Relaxed structures: ZnSnP2

In ZnSnP2, every Zn atom was replaced by Be, Mg, Cu or Cd. Each began in the structure of ZnSnP2, and the atoms and the lattice relaxed within its symmetry.

BeSnP2 (I-42d), relaxed in PBEsol:
{"group": "I-42d", "cell": {"a": 5.373, "c": 10.819}, "sites": [["Be", "4a", 0, 0, 0], ["P", "8d", 0.1948, 0.25, 0.125], ["Sn", "4b", 0, 0, 0.5]]}

MgSnP2 (I-42d), relaxed in PBEsol:
{"group": "I-42d", "cell": {"a": 5.889, "c": 11.457}, "sites": [["Mg", "4a", 0, 0, 0], ["P", "8d", 0.2468, 0.25, 0.625], ["Sn", "4b", 0, 0, 0.5]]}

CdSnP2 (I-42d), held on the lattice of ZnSnP2, relaxed in PBEsol:
{"group": "I-42d", "cell": {"a": 5.623, "c": 11.28}, "sites": [["Cd", "4a", 0, 0, 0], ["P", "8d", 0.2494, 0.25, 0.625], ["Sn", "4b", 0, 0, 0.5]]}
